Relaxed structures: Ta3W

One point defect at a time was put into Ta3W: W-on-Ta antisite; H interstitial. The perfect cell has 32 atoms. Its lattice was held, and the atoms relaxed.

A neutral W-on-Ta antisite in Ta3W (R-3m), 32-atom cell, relaxed in r2SCAN:
{"group": "C2/m", "cell": {"a": 15.961, "b": 9.215, "c": 9.246, "beta": 125.13}, "sites": [["Ta", "2a", 0, 0, 0], ["Ta", "4e", 0.25, 0.25, 0], ["Ta", "4f", 0.25, 0.25, 0.5], ["Ta", "4i", 0.1232, 0.5, 0.8702], ["Ta", "4i", 0.1256, 0, 0.3765], ["Ta", "4i", 0.2497, 0, 0.7508], ["Ta", "8j", 0.0002, 0.2481, 0.752], ["Ta", "8j", 0.1232, 0.2532, 0.6229], ["Ta", "8j", 0.1257, 0.2507, 0.1259], ["W", "2b", 0, 0.5, 0], ["W", "2c", 0, 0, 0.5], ["W", "2d", 0, 0.5, 0.5], ["W", "4i", 0.1239, 0.5, 0.3755], ["W", "4i", 0.1253, 0, 0.8749], ["W", "4i", 0.2491, 0, 0.2491]]}

A neutral W-on-Ta antisite in Ta3W (R-3m), 32-atom cell, relaxed in PBEsol:
{"group": "C2/m", "cell": {"a": 15.857, "b": 9.155, "c": 9.19, "beta": 125.11}, "sites": [["Ta", "2a", 0, 0, 0], ["Ta", "4e", 0.25, 0.25, 0], ["Ta", "4f", 0.25, 0.25, 0.5], ["Ta", "4i", 0.1236, 0.5, 0.871], ["Ta", "4i", 0.1254, 0, 0.3762], ["Ta", "4i", 0.2499, 0, 0.7504], ["Ta", "8j", 0.0001, 0.2488, 0.7513], ["Ta", "8j", 0.1235, 0.2527, 0.6233], ["Ta", "8j", 0.1255, 0.2506, 0.1256], ["W", "2b", 0, 0.5, 0], ["W", "2c", 0, 0, 0.5], ["W", "2d", 0, 0.5, 0.5], ["W", "4i", 0.124, 0.5, 0.3756], ["W", "4i", 0.1253, 0, 0.8748], ["W", "4i", 0.2494, 0, 0.2494]]}

A neutral H interstitial in Ta3W (R-3m), 32-atom cell, relaxed in r2SCAN:
{"group": "C2", "cell": {"a": 15.961, "b": 9.215, "c": 9.246, "beta": 125.13}, "sites": [["H", "2b", 0, 0.9998, 0.5], ["Ta", "4c", 0.0623, 0.3758, 0.4368], ["Ta", "4c", 0.0624, 0.3755, 0.9377], ["Ta", "4c", 0.0625, 0.8743, 0.9379], ["Ta", "4c", 0.0626, 0.6249, 0.1874], ["Ta", "4c", 0.0644, 0.1285, 0.6933], ["Ta", "4c", 0.0648, 0.8709, 0.4361], ["Ta", "4c", 0.1871, 0.3749, 0.3122], ["Ta", "4c", 0.1876, 0.1257, 0.0638], ["Ta", "4c", 0.1877, 0.3762, 0.8132], ["Ta", "4c", 0.1881, 0.8742, 0.3121], ["Ta", "4c", 0.1881, 0.624, 0.5622], ["Ta", "4c", 0.1884, 0.8749, 0.8137], ["W", "4c", 0.0623, 0.1253, 0.1867], ["W", "4c", 0.0626, 0.6247, 0.6881], ["W", "4c", 0.1872, 0.6251, 0.062], ["W", "4c", 0.1884, 0.1256, 0.5631]]}

A neutral H interstitial in Ta3W (R-3m), 32-atom cell, relaxed in PBEsol:
{"group": "C2", "cell": {"a": 15.857, "b": 9.155, "c": 9.19, "beta": 125.11}, "sites": [["H", "2b", 0, 0, 0.5], ["Ta", "4c", 0.0623, 0.3757, 0.437], ["Ta", "4c", 0.0624, 0.3755, 0.9378], ["Ta", "4c", 0.0625, 0.8744, 0.9378], ["Ta", "4c", 0.0627, 0.6247, 0.1874], ["Ta", "4c", 0.0646, 0.1287, 0.6936], ["Ta", "4c", 0.0648, 0.8708, 0.4359], ["Ta", "4c", 0.1873, 0.3749, 0.3125], ["Ta", "4c", 0.1877, 0.1257, 0.064], ["Ta", "4c", 0.1878, 0.3764, 0.8134], ["Ta", "4c", 0.188, 0.8749, 0.8132], ["Ta", "4c", 0.1881, 0.8742, 0.3119], ["Ta", "4c", 0.1882, 0.6238, 0.5623], ["W", "4c", 0.0623, 0.1252, 0.1868], ["W", "4c", 0.0626, 0.6247, 0.6879], ["W", "4c", 0.1873, 0.6252, 0.0621], ["W", "4c", 0.1881, 0.1254, 0.5629]]}
